Relaxed structures: TiGeSi

Films of TiGeSi with (001) faces were cut to different thicknesses. Each has the bulk's composition, and bare surfaces. Indices refer to the conventional cell of the ordered crystal (C2/c). The in-plane lattice was held at the bulk's, and all atoms relaxed.

The (001) surface of TiGeSi (C2/c), 8.6 Å film, relaxed in PBEsol:
12
Lattice="4.839 -0.0006 0 -2.3858 4.21 0 0 0 19.465" pbc="T T F"
Ge 3.095 1.687 6.322
Ti 0.652 3.118 6.548
Si 0.622 0.461 6.591
Ge 3.048 0.382 8.625
Ti 3.053 3.129 8.602
Si 0.643 1.721 8.68
Si 1.803 2.476 10.784
Ge -0.602 3.814 10.84
Ti 4.231 1.067 10.863
Ti 1.793 1.079 12.917
Si 1.823 3.735 12.874
Ge -0.65 2.509 13.143
